Magnetic moments of Ag4VAl3O8 (R-3m)

The starting structure is that of Li4Fe3NiO8 (R-3m), with Ni replaced by V, Li replaced by Ag, and Fe replaced by Al.

Method
VASP relaxed the atoms and the lattice in PBE+U, with PBE PAW potentials (O, Al, V_pv, Ag), a 520 eV cutoff, Gaussian smearing of 0.05 eV, U = 3.25 eV on V d and 5×5×5 k-points along the computed cell's own vectors. r2SCAN was run once at that geometry, with no U, from the same starting spins. The spins are collinear and spin–orbit coupling is left out, so no moment has an orbital part. An atom's moment is the part within a sphere round it, so the atoms' moments needn't add up to the cell's. In a test, such moments on V to Ni lay typically 0.2 to 0.4 μB from measured ordered moments.

Computing times, on virtual CPUs of a shared Intel Xeon server
Method | k-points | Work | Runs | Total CPU time
PBE+U (VASP) | 5×5×5 | 1 cell of 16 atoms, relaxed | 2 | 9.5 min
r2SCAN (VASP) | 5×5×5 | 1 cell of 16 atoms, fixed geometry | 1 | 19 min
A total includes any relaxation, mostly from another method's geometry, and further runs for band edges, spin states, other properties or references, whose cells and meshes can differ.

A machine-learned potential finds that the relaxed structure, once disturbed, distorts and gains about 135 meV per atom or more. The PBE+U formation energy is against the pure elements, each relaxed by the same method but with no U on V. It includes the fitted corrections of Wang et al. (2021) that the Materials Project uses: −0.687 eV for each O and −1.700 eV for each V. In a test on known compounds, such values lay typically 0.05 eV per atom from measured enthalpies, and over 0.18 in one case of ten. It doesn't show whether the crystal is stable against other compounds.

Structure
The crystal is trigonal (R-3m). Its 16-atom cell in fractional coordinates:
a, b, c = 6.847, 6.847, 6.847 Å; α, β, γ = 50.95°, 50.95°, 50.95°
O 0.7237 0.7237 0.7237
O 0.7054 0.2303 0.2303
O 0.2303 0.2303 0.7054
O 0.2763 0.2763 0.2763
O 0.2303 0.7054 0.2303
O 0.2946 0.7697 0.7697
O 0.7697 0.7697 0.2946
O 0.7697 0.2946 0.7697
Al 0 0.5 0.5
Al 0.5 0.5 0
Al 0.5 0 0.5
V 0 0 0
Ag 0.5 0.5 0.5
Ag 0.5 0 0
Ag 0 0 0.5
Ag 0 0.5 0

Spin moments in μB, in the same order of atoms:
PBE+U: 0.00 0.00 0.00 0.00 0.00 0.00 0.00 0.00 0.00 0.00 0.00 1.88 0.00 0.00 0.00 0.00
r2SCAN: 0.00 −0.01 −0.01 0.00 −0.01 −0.01 −0.01 −0.01 0.00 0.00 0.00 1.78 0.01 0.01 0.01 0.01

Results
Property | Method and value
Net spin moment of the 16-atom cell | PBE+U gives 2.00 μB, r2SCAN gives 1.92 μB
Formation energy | PBE+U gives −2.041 eV/atom
Volume | PBE+U gives 11.16 Å³ per atom

In PBE+U the state given has parallel spins, and a gap at the computed k-points. Its spins started with sizes of 3 μB on V. The crystal was relaxed from a start with parallel spins. No other order was tried, so the true one is left open. The relaxation kept the symmetry of the atoms and their starting spins. Any distortions of under 0.02 Å were then averaged out.